Relaxed structures: TaNbS4

A uniaxial stress strained TaNbS4 along [1-100]. Positive strain is tensile. The atoms and the rest of the lattice relaxed, so that the only stress is the imposed one.

TaNbS4 (P-3m1), -1.2% uniaxial strain along [1-100], relaxed in PBE+D3(BJ) (GPAW):
{"group": "C2/m", "cell": {"a": 5.689, "b": 3.332, "c": 23.054, "beta": 90.36}, "sites": [["Nb", "4i", 0, 0, 0.3758], ["S", "4i", 0.1666, 0.5, 0.6918], ["S", "4i", 0.1666, 0.5, 0.4433], ["S", "4i", 0.1668, 0.5, 0.9417], ["S", "4i", 0.1668, 0.5, 0.1933], ["Ta", "4i", 0, 0, 0.1258]]}

TaNbS4 (P-3m1), +1.2% uniaxial strain along [1-100], relaxed in PBE+D3(BJ) (GPAW):
{"group": "C2/m", "cell": {"a": 5.827, "b": 3.317, "c": 22.968, "beta": 90.32}, "sites": [["Nb", "4i", 0, 0, 0.3757], ["S", "4i", 0.1667, 0.5, 0.8071], ["S", "4i", 0.1667, 0.5, 0.0586], ["S", "4i", 0.1668, 0.5, 0.5571], ["S", "4i", 0.1669, 0.5, 0.3085], ["Ta", "4i", 0, 0, 0.1258]]}

TaNbS4 (P-3m1), +2.4% uniaxial strain along [1-100], relaxed in PBE+D3(BJ) (GPAW):
{"group": "C2/m", "cell": {"a": 5.896, "b": 3.31, "c": 22.923, "beta": 90.61}, "sites": [["Nb", "4i", 0, 0, 0.3757], ["S", "4i", 0.1669, 0.5, 0.8073], ["S", "4i", 0.1669, 0.5, 0.0589], ["S", "4i", 0.167, 0.5, 0.5573], ["S", "4i", 0.167, 0.5, 0.3087], ["Ta", "4i", 0, 0, 0.1258]]}

TaNbS4 (P-3m1), +2.4% uniaxial strain along [1-100], other dimensions held, relaxed in PBE+D3(BJ) (GPAW):
{"group": "C2/m", "cell": {"a": 5.896, "b": 3.324, "c": 23.014, "beta": 90.0}, "sites": [["Nb", "4i", 0.0001, 0, 0.3758], ["S", "4i", 0.1689, 0.5, 0.8077], ["S", "4i", 0.169, 0.5, 0.5576], ["S", "4i", 0.1692, 0.5, 0.0592], ["S", "4i", 0.1692, 0.5, 0.3091], ["Ta", "4i", 0.0001, 0, 0.1258]]}
